Computed properties of YS2 (Immm)

This crystal was modelled from ScSe2 (C2/m) by replacing Sc by Y, then replacing Se by S.

How was it computed?
We optimised the atoms and lattice with plane-wave r2SCAN in VASP, keeping the symmetry. We then ran the hybrid HSE06 (VASP) on the result. For comparison we relaxed it with PBEsol (VASP) and the machine-learned potential MACE-MPA-0.

Computing times, on virtual CPUs of a shared Intel Xeon server
Method | k-points | One run
r2SCAN (VASP) | 6×6×6 | 2.6 min on 1 CPU
PBEsol (VASP) | 6×6×6 | 67 s on 1 CPU
r2SCAN-L (VASP) | 6×6×6 | 93 s on 1 CPU
revTPSS (VASP) | 6×6×6 | 1.7 min on 2 CPUs
HSE06 (VASP) | 3×3×3 | 4.9 min on 2 CPUs
HSEsol (VASP) | 3×3×3 | 5.1 min on 2 CPUs
MACE-MPA-0 | n/a | under 1 s on 1 CPU
One run is the wall time to compute the 6-atom cell from scratch, at fixed geometry with those k-points, plus any analysis of its bands, orbitals and charges, which differs between methods.

A machine-learned potential finds that this structure, once disturbed, distorts and gains at least 10 meV per atom. The formation energy's elemental references include the S8 molecule. Optical values are for the mean permittivity over polarisations, from direct transitions, broadened by 0.1 eV or more, and lack excitons, local fields and phonons. They have a k-mesh of their own (10×10×10), which can leave them a few per cent off. For HSE06 they come from the transitions of r2SCAN, all moved by the difference between the direct gaps, which can jump by a few tenths of an eV where that gap changes its k-point or its bands. The onset of absorption is not the band gap. In tests on known crystals, it was typically 23% too low in PBEsol and 8% too low in r2SCAN, but 9% too high with the hybrid HSE06. In tests on transparent crystals, the index at 589 nm was typically 11% too high in PBEsol and 6% too high in r2SCAN, and 3 or 4% off with the hybrid HSE06. In tests on known crystals, the index and extinction at 193 nm were typically 0.1 off, and at times 0.6. A method whose gap is too narrow can find absorption in a crystal that is really transparent at that wavelength.

Where are the atoms?
The crystal is orthorhombic, Immm (No. 71), with a = 3.948 Å, b = 5.392 Å, c = 12.795 Å. Its sites are Y 4i (0, 0, 0.1520); S 4j (0, 1/2, 0.2080), 4h (1/2, 0.196, 0). Y has 8 S at 2.67 to 2.97 Å.

What is known of its stability?
At 0 K, MACE-MPA-0 finds it unstable, with imaginary vibration at the zone centre (down to 64i cm⁻¹).

What does the calculation predict?
Property | r2SCAN | HSE06 | PBEsol | MACE-MPA-0
Band gap (eV) | 1.68 | 2.17 | 1.04 | n/a
Formation energy (eV/atom) | −2.004 | n/a | −1.785 | −1.710
Volume per atom (Å³) | 22.70 | n/a | 21.72 | 22.54
Onset of strong absorption (10 per μm), in eV | 3.46 | 3.87 | 2.89 | n/a
Reflectance at 589 nm (%) | 22.1 | 19.9 | 25.9 | n/a
Refractive index at 589 nm | 2.78 | 2.61 | 3.06 | n/a
Extinction coefficient at 193 nm | 1.79 | 1.95 | 1.91 | n/a
Harmonic-mean hole mass (m_e) | 0.51 | n/a | 0.47 | n/a

In r2SCAN the valence edge is mainly S p.